Relaxed structures: Cd3SSe2

In Cd3SSe2, every Cd atom was replaced by Mg, Zn or Hg. Each began in the structure of Cd3SSe2, and the atoms and the lattice relaxed within its symmetry.

Cd3SSe2 (P3m1), relaxed in r2SCAN (VASP):
{"group": "P3m1", "cell": {"a": 4.284, "c": 20.95}, "sites": [["Cd", "1a", 0, 0, 0.1622], ["Cd", "1a", 0, 0, 0.5045], ["Cd", "1a", 0, 0, 0.8332], ["Cd", "1c", "2/3", "1/3", 0.3334], ["Cd", "1c", "2/3", "1/3", 0.6757], ["Cd", "1c", "2/3", "1/3", 0.9909], ["S", "1a", 0, 0, 0.9552], ["S", "1c", "2/3", "1/3", 0.7975], ["Se", "1a", 0, 0, 0.2892], ["Se", "1a", 0, 0, 0.6314], ["Se", "1c", "2/3", "1/3", 0.1181], ["Se", "1c", "2/3", "1/3", 0.4603]]}

Mg3SSe2 (P3m1), relaxed in r2SCAN (VASP):
{"group": "P3m1", "cell": {"a": 4.15, "c": 20.061}, "sites": [["Mg", "1a", 0, 0, 0.161], ["Mg", "1a", 0, 0, 0.5045], ["Mg", "1a", 0, 0, 0.8329], ["Mg", "1c", "2/3", "1/3", 0.3328], ["Mg", "1c", "2/3", "1/3", 0.6763], ["Mg", "1c", "2/3", "1/3", 0.9893], ["S", "1a", 0, 0, 0.9548], ["S", "1c", "2/3", "1/3", 0.7983], ["Se", "1a", 0, 0, 0.2896], ["Se", "1a", 0, 0, 0.633], ["Se", "1c", "2/3", "1/3", 0.1179], ["Se", "1c", "2/3", "1/3", 0.4613]]}

Mg3SSe2 (P3m1), relaxed in PBEsol (VASP):
{"group": "P3m1", "cell": {"a": 4.153, "c": 19.988}, "sites": [["Mg", "1a", 0, 0, 0.1604], ["Mg", "1a", 0, 0, 0.5046], ["Mg", "1a", 0, 0, 0.8328], ["Mg", "1c", "2/3", "1/3", 0.3325], ["Mg", "1c", "2/3", "1/3", 0.6769], ["Mg", "1c", "2/3", "1/3", 0.9883], ["S", "1a", 0, 0, 0.955], ["S", "1c", "2/3", "1/3", 0.7992], ["Se", "1a", 0, 0, 0.2894], ["Se", "1a", 0, 0, 0.6337], ["Se", "1c", "2/3", "1/3", 0.1174], ["Se", "1c", "2/3", "1/3", 0.4616]]}

Zn3SSe2 (P3m1), relaxed in r2SCAN (VASP):
{"group": "P3m1", "cell": {"a": 3.934, "c": 19.393}, "sites": [["S", "1a", 0, 0, 0.9546], ["S", "1c", "2/3", "1/3", 0.7966], ["Se", "1a", 0, 0, 0.2891], ["Se", "1a", 0, 0, 0.6311], ["Se", "1c", "2/3", "1/3", 0.1181], ["Se", "1c", "2/3", "1/3", 0.4601], ["Zn", "1a", 0, 0, 0.1626], ["Zn", "1a", 0, 0, 0.5046], ["Zn", "1a", 0, 0, 0.8339], ["Zn", "1c", "2/3", "1/3", 0.3337], ["Zn", "1c", "2/3", "1/3", 0.6761], ["Zn", "1c", "2/3", "1/3", 0.9912]]}

Zn3SSe2 (P3m1), relaxed in PBEsol (VASP):
{"group": "P3m1", "cell": {"a": 3.915, "c": 19.302}, "sites": [["S", "1a", 0, 0, 0.9545], ["S", "1c", "2/3", "1/3", 0.7968], ["Se", "1a", 0, 0, 0.289], ["Se", "1a", 0, 0, 0.6313], ["Se", "1c", "2/3", "1/3", 0.1179], ["Se", "1c", "2/3", "1/3", 0.4601], ["Zn", "1a", 0, 0, 0.1626], ["Zn", "1a", 0, 0, 0.5048], ["Zn", "1a", 0, 0, 0.8336], ["Zn", "1c", "2/3", "1/3", 0.3337], ["Zn", "1c", "2/3", "1/3", 0.6765], ["Zn", "1c", "2/3", "1/3", 0.991]]}

Hg3SSe2 (P3m1), relaxed in r2SCAN (VASP):
{"group": "P3m1", "cell": {"a": 4.317, "c": 21.207}, "sites": [["Hg", "1a", 0, 0, 0.1625], ["Hg", "1a", 0, 0, 0.5048], ["Hg", "1a", 0, 0, 0.8332], ["Hg", "1c", "2/3", "1/3", 0.3337], ["Hg", "1c", "2/3", "1/3", 0.6758], ["Hg", "1c", "2/3", "1/3", 0.9909], ["S", "1a", 0, 0, 0.9553], ["S", "1c", "2/3", "1/3", 0.7972], ["Se", "1a", 0, 0, 0.2891], ["Se", "1a", 0, 0, 0.631], ["Se", "1c", "2/3", "1/3", 0.1182], ["Se", "1c", "2/3", "1/3", 0.46]]}

Hg3SSe2 (P3m1), relaxed in PBEsol (VASP):
{"group": "P3m1", "cell": {"a": 4.283, "c": 21.032}, "sites": [["Hg", "1a", 0, 0, 0.1625], ["Hg", "1a", 0, 0, 0.5048], ["Hg", "1a", 0, 0, 0.8331], ["Hg", "1c", "2/3", "1/3", 0.3337], ["Hg", "1c", "2/3", "1/3", 0.676], ["Hg", "1c", "2/3", "1/3", 0.9907], ["S", "1a", 0, 0, 0.9553], ["S", "1c", "2/3", "1/3", 0.7974], ["Se", "1a", 0, 0, 0.289], ["Se", "1a", 0, 0, 0.6311], ["Se", "1c", "2/3", "1/3", 0.1181], ["Se", "1c", "2/3", "1/3", 0.4601]]}

Hg3SSe2 (P3m1), held on the lattice of Cd3SSe2, relaxed in r2SCAN (VASP):
{"group": "P3m1", "cell": {"a": 4.284, "c": 20.951}, "sites": [["Hg", "1a", 0, 0, 0.1623], ["Hg", "1a", 0, 0, 0.5047], ["Hg", "1a", 0, 0, 0.8329], ["Hg", "1c", "2/3", "1/3", 0.3336], ["Hg", "1c", "2/3", "1/3", 0.6758], ["Hg", "1c", "2/3", "1/3", 0.9905], ["S", "1a", 0, 0, 0.9556], ["S", "1c", "2/3", "1/3", 0.7977], ["Se", "1a", 0, 0, 0.2891], ["Se", "1a", 0, 0, 0.6313], ["Se", "1c", "2/3", "1/3", 0.1181], ["Se", "1c", "2/3", "1/3", 0.4602]]}

Hg3SSe2 (P3m1), held on the lattice of Cd3SSe2, relaxed in PBEsol (VASP):
{"group": "P3m1", "cell": {"a": 4.247, "c": 20.793}, "sites": [["Hg", "1a", 0, 0, 0.1623], ["Hg", "1a", 0, 0, 0.5049], ["Hg", "1a", 0, 0, 0.8329], ["Hg", "1c", "2/3", "1/3", 0.3336], ["Hg", "1c", "2/3", "1/3", 0.6761], ["Hg", "1c", "2/3", "1/3", 0.9903], ["S", "1a", 0, 0, 0.9555], ["S", "1c", "2/3", "1/3", 0.7979], ["Se", "1a", 0, 0, 0.289], ["Se", "1a", 0, 0, 0.6313], ["Se", "1c", "2/3", "1/3", 0.1179], ["Se", "1c", "2/3", "1/3", 0.4602]]}
